Crystal record: Zr2InZn6 (P6/mmm)

Zr2InZn6 was built from Zr2AgZn6 (P6/mmm) by replacing Ag by In.

Method
Our DFT code relaxed the cell in r2SCAN, with our DFT code's soft PAW datasets, plane waves to 500 eV, Gaussian smearing of 0.1 eV. That geometry also served for the hybrid HSE06 (our DFT code). A copy was also relaxed with PBEsol (our DFT code) and the machine-learned potential PET-OMAD-S.

Computing times, on virtual CPUs of a shared AMD EPYC server
Method | k-points | One run
r2SCAN (our DFT code) | 5×5×10 | 45 s on 1 CPU
PBEsol (our DFT code) | 5×5×10 | 27 s on 1 CPU
SCAN (GPAW) | 5×5×10 | not given
HSE06 (our DFT code) | 5×5×10 | 43 s on 6 CPUs
PET-OMAD-S | n/a | under 1 s on 1 CPU
One run is the wall time to compute the 9-atom cell from scratch, at fixed geometry with those k-points, plus any analysis of its bands, orbitals and charges, which differs between methods.

A machine-learned potential finds that this structure, once disturbed, distorts and gains at least 6 meV per atom. HSE06 tends to make a metal's bands too wide and its moments too large, so a GGA is often nearer to measurement. The density of states is a broadened average over interpolated bands, and can be 20% or more from the value at the Fermi level itself.

Structure
data_Zr2InZn6
_symmetry_space_group_name_H-M 'P6/mmm'
_symmetry_Int_Tables_number 191
_cell_length_a 7.538
_cell_length_b 7.538
_cell_length_c 3.164
_cell_angle_alpha 90
_cell_angle_beta 90
_cell_angle_gamma 120
loop_
_atom_site_label
_atom_site_fract_x
_atom_site_fract_y
_atom_site_fract_z
Zn1 0 0.3364 0.5
Zr1 0.3333 0.6667 0
In1 0 0 0

Stability
At 0 K, PBEsol finds no imaginary vibration at the zone centre, though PET-OMAD-S finds it unstable, with imaginary vibration in a supercell of 36 atoms (down to 44i cm⁻¹).

Properties
Property | r2SCAN | HSE06 | PBEsol | PET-OMAD-S
Formation energy (eV/atom) | −0.200 | n/a | −0.183 | −0.181
Volume per atom (Å³) | 17.30 | n/a | 16.91 | 16.81
Bulk modulus (GPa) | n/a | n/a | 97 | 87
Density of states at E_F (states/eV per atom) | 0.43 | 0.31 | 0.52 | n/a
Shear modulus (GPa) | n/a | n/a | 44 | 36
Debye temperature from elasticity (K) | n/a | n/a | 315 | 284

It has no band gap in r2SCAN. It has none in HSE06 either.